Relaxed structures: Pt3In2

In Pt3In2, one Pt atom in 24 was replaced by Ca or Y. All runs used one cell of 40 atoms, in which the atoms and the lattice relaxed.

Ca substituting for Pt in Pt3In2 (P63/mmc), 1 in 24, relaxed in r2SCAN:
40
Lattice="5.6267 0 0 -2.8134 4.8443 -0.1135 0 -0.6518 28.3916" pbc="T T T"
Ca 0 0.904 0.662
Pt -1.402 3.39 1.538
Pt 1.402 3.39 1.538
In 2.813 1.023 1.754
In 2.813 4.249 3.708
In 0 2.684 3.765
Pt -1.416 3.534 5.938
Pt 1.416 3.534 5.938
Pt 0 1.086 5.951
In 2.813 1.111 6.131
In 0 2.77 8.347
Pt 1.397 0.353 8.52
Pt 4.23 0.353 8.52
Pt 2.813 2.791 8.468
In 2.813 4.45 10.635
In 2.813 1.215 10.709
Pt 1.399 0.456 12.927
Pt 4.228 0.456 12.927
Pt 2.813 2.893 12.874
In 0 2.885 12.99
In 2.813 1.32 15.301
Pt 0 1.313 15.414
Pt -1.415 3.75 15.362
Pt 1.415 3.75 15.362
In 0 2.992 17.581
In 0 -0.241 17.66
Pt 0 1.419 19.825
Pt -1.414 3.854 19.763
Pt 1.414 3.854 19.763
In 2.813 1.428 19.96
In 0 3.101 22.174
Pt 2.813 3.127 22.291
Pt 1.387 0.672 22.373
Pt 4.24 0.672 22.373
In 2.813 1.567 24.489
In 0 -0.109 24.615
Pt 1.449 0.768 26.718
Pt 4.177 0.768 26.718
Pt 2.813 3.143 26.759
In 0 3.175 27.22

Ca substituting for Pt in Pt3In2 (P63/mmc), 1 in 24, relaxed in PBEsol:
40
Lattice="5.6043 0 0 -2.8021 4.8272 -0.1127 0 -0.6555 27.9191" pbc="T T T"
Ca 0 0.916 0.756
Pt -1.413 3.354 1.363
Pt 1.413 3.354 1.363
In 2.802 0.983 1.618
In 0 2.682 3.615
In 2.802 4.201 3.576
Pt 0 1.078 5.805
Pt -1.405 3.515 5.802
Pt 1.405 3.515 5.802
In 2.802 1.102 5.915
In 0 2.76 8.204
Pt 1.393 0.353 8.306
Pt 4.211 0.353 8.306
Pt 2.802 2.778 8.257
In 2.802 4.435 10.426
In 2.802 1.212 10.5
Pt 1.395 0.456 12.72
Pt 4.209 0.456 12.72
In 0 2.875 12.722
Pt 2.802 2.882 12.666
Pt 0 1.311 15.141
In 2.802 1.318 15.09
Pt -1.408 3.737 15.089
Pt 1.408 3.737 15.089
In 0 2.982 17.31
In 0 -0.239 17.389
Pt -1.406 3.84 19.497
Pt 1.406 3.84 19.497
Pt 0 1.417 19.557
In 2.802 1.422 19.637
In 0 3.09 21.905
Pt 1.382 0.668 22.04
Pt 4.222 0.668 22.04
Pt 2.802 3.114 21.957
In 2.802 1.568 24.162
In 0 -0.12 24.289
Pt 1.446 0.768 26.392
Pt 4.158 0.768 26.392
Pt 2.802 3.13 26.484
In 0 3.158 26.734

Ca substituting for Pt in Pt3In2 (P63/mmc), 1 in 24, relaxed in HSE06:
40
Lattice="5.6246 0 0 -2.8123 4.8431 -0.1147 0 -0.6609 28.2897" pbc="T T T"
Ca 0 0.901 0.668
Pt -1.404 3.378 1.508
Pt 1.404 3.378 1.508
In 2.812 1.014 1.739
In 0 2.686 3.743
In 2.812 4.228 3.69
Pt 0 1.081 5.925
Pt -1.415 3.528 5.918
Pt 1.415 3.528 5.918
In 2.812 1.105 6.093
In 0 2.764 8.321
Pt 2.812 2.785 8.425
Pt 1.397 0.349 8.477
Pt 4.228 0.349 8.477
In 2.812 4.445 10.594
In 2.812 1.212 10.668
Pt 2.812 2.888 12.833
Pt 1.399 0.453 12.887
Pt 4.225 0.453 12.887
In 0 2.881 12.933
In 2.812 1.316 15.257
Pt -1.414 3.745 15.299
Pt 1.414 3.745 15.299
Pt 0 1.308 15.351
In 0 2.987 17.518
In 0 -0.245 17.6
Pt -1.413 3.848 19.702
Pt 1.413 3.848 19.702
Pt 0 1.415 19.764
In 2.812 1.423 19.888
In 0 3.095 22.11
Pt 2.812 3.122 22.211
Pt 1.386 0.666 22.291
Pt 4.239 0.666 22.291
In 2.812 1.562 24.407
In 0 -0.115 24.539
Pt 1.448 0.769 26.641
Pt 4.177 0.769 26.641
Pt 2.812 3.138 26.69
In 0 3.174 27.086

Y substituting for Pt in Pt3In2 (P63/mmc), 1 in 24, relaxed in r2SCAN:
40
Lattice="5.6263 0 0 -2.8131 4.8385 -0.1193 0 -0.6801 28.5033" pbc="T T T"
Y 0 0.858 0.612
Pt -1.407 3.338 1.571
Pt 1.407 3.338 1.571
In 2.813 0.965 1.875
In 0 2.621 3.811
In 2.813 4.218 3.754
Pt 0 1.047 6.008
Pt -1.415 3.493 5.975
Pt 1.415 3.493 5.975
In 2.813 1.075 6.178
In 0 2.747 8.393
Pt 2.813 2.766 8.51
Pt 1.397 0.331 8.57
Pt 4.229 0.331 8.57
In 2.813 4.428 10.68
In 2.813 1.197 10.759
Pt 2.813 2.878 12.92
Pt 1.397 0.444 12.977
Pt 4.229 0.444 12.977
In 0 2.872 13.038
In 2.813 1.314 15.349
Pt -1.415 3.742 15.41
Pt 1.415 3.742 15.41
Pt 0 1.309 15.465
In 0 2.989 17.631
In 0 -0.24 17.712
Pt -1.415 3.852 19.813
Pt 1.415 3.852 19.813
Pt 0 1.418 19.88
In 2.813 1.428 20.023
In 0 3.102 22.219
Pt 1.383 0.674 22.432
Pt 4.243 0.674 22.432
Pt 2.813 3.13 22.353
In 2.813 1.558 24.536
In 0 -0.096 24.687
Pt 1.457 0.768 26.82
Pt 4.169 0.768 26.82
Pt 2.813 3.129 26.826
In 0 3.167 27.323

Y substituting for Pt in Pt3In2 (P63/mmc), 1 in 24, relaxed in PBEsol:
40
Lattice="5.5952 0 0 -2.7976 4.8209 -0.1166 0 -0.6709 28.1383" pbc="T T T"
Y 0 0.866 0.66
Pt -1.41 3.308 1.463
Pt 1.41 3.308 1.463
In 2.798 0.939 1.866
In 0 2.604 3.711
In 2.798 4.208 3.664
Pt 0 1.05 5.923
Pt -1.403 3.484 5.885
Pt 1.403 3.484 5.885
In 2.798 1.075 6.016
In 0 2.744 8.299
Pt 1.391 0.337 8.408
Pt 4.204 0.337 8.408
Pt 2.798 2.759 8.35
In 2.798 4.416 10.523
In 2.798 1.199 10.602
Pt 1.391 0.449 12.823
Pt 4.204 0.449 12.823
In 0 2.865 12.822
Pt 2.798 2.871 12.766
Pt 0 1.311 15.246
In 2.798 1.315 15.192
Pt -1.406 3.732 15.191
Pt 1.406 3.732 15.191
In 0 2.982 17.415
In 0 -0.234 17.495
Pt -1.404 3.843 19.602
Pt 1.404 3.843 19.602
Pt 0 1.422 19.666
In 2.798 1.427 19.748
In 0 3.096 22.008
Pt 2.798 3.121 22.072
Pt 1.378 0.676 22.151
Pt 4.217 0.676 22.151
In 2.798 1.565 24.263
In 0 -0.101 24.411
Pt 1.449 0.775 26.538
Pt 4.147 0.775 26.538
Pt 2.798 3.121 26.586
In 0 3.169 27.006

Y substituting for Pt in Pt3In2 (P63/mmc), 1 in 24, relaxed in HSE06:
40
Lattice="5.6235 0 0 -2.8118 4.8363 -0.1193 0 -0.682 28.4014" pbc="T T T"
Y 0 0.852 0.613
Pt -1.41 3.321 1.542
Pt 1.41 3.321 1.542
In 2.812 0.951 1.871
In 2.812 4.2 3.735
In 0 2.62 3.79
Pt 0 1.043 5.982
Pt -1.414 3.489 5.955
Pt 1.414 3.489 5.955
In 2.812 1.072 6.139
In 0 2.745 8.366
Pt 1.397 0.332 8.526
Pt 4.226 0.332 8.526
Pt 2.812 2.764 8.465
In 2.812 4.426 10.637
In 2.812 1.198 10.718
Pt 1.397 0.445 12.937
Pt 4.226 0.445 12.937
Pt 2.812 2.877 12.88
In 0 2.871 12.98
In 2.812 1.314 15.304
Pt -1.414 3.741 15.346
Pt 1.414 3.741 15.346
Pt 0 1.309 15.401
In 0 2.988 17.569
In 0 -0.238 17.652
Pt 0 1.419 19.82
Pt -1.413 3.85 19.753
Pt 1.413 3.85 19.753
In 2.812 1.427 19.951
In 0 3.101 22.157
Pt 2.812 3.13 22.272
Pt 1.382 0.674 22.351
Pt 4.241 0.674 22.351
In 2.812 1.561 24.453
In 0 -0.097 24.612
Pt 1.456 0.774 26.745
Pt 4.168 0.774 26.745
Pt 2.812 3.128 26.761
In 0 3.171 27.206

Y substituting for Pt in Pt3In2 (P63/mmc), 1 in 24, relaxed in HISS:
40
Lattice="5.6068 0 0 -2.8034 4.8184 -0.1201 0 -0.6862 28.3302" pbc="T T T"
Y 0 0.85 0.603
Pt -1.404 3.311 1.553
Pt 1.404 3.311 1.553
In 2.803 0.949 1.852
In 2.803 4.179 3.731
In 0 2.611 3.788
Pt -1.41 3.472 5.939
Pt 1.41 3.472 5.939
Pt 0 1.035 5.963
In 2.803 1.063 6.147
In 0 2.73 8.332
Pt 1.393 0.326 8.516
Pt 4.214 0.326 8.516
Pt 2.803 2.75 8.455
In 2.803 4.405 10.614
In 2.803 1.189 10.695
Pt 2.803 2.863 12.844
Pt 1.393 0.439 12.901
Pt 4.214 0.439 12.901
In 0 2.857 12.967
In 2.803 1.304 15.25
Pt -1.41 3.722 15.316
Pt 1.41 3.722 15.316
Pt 0 1.299 15.37
In 0 2.972 17.525
In 0 -0.243 17.608
Pt -1.409 3.831 19.696
Pt 1.409 3.831 19.696
Pt 0 1.409 19.764
In 2.803 1.418 19.913
In 0 3.086 22.083
Pt 2.803 3.115 22.218
Pt 1.378 0.668 22.297
Pt 4.229 0.668 22.297
In 2.803 1.551 24.386
In 0 -0.098 24.543
Pt 1.45 0.769 26.665
Pt 4.157 0.769 26.665
Pt 2.803 3.117 26.674
In 0 3.158 27.112
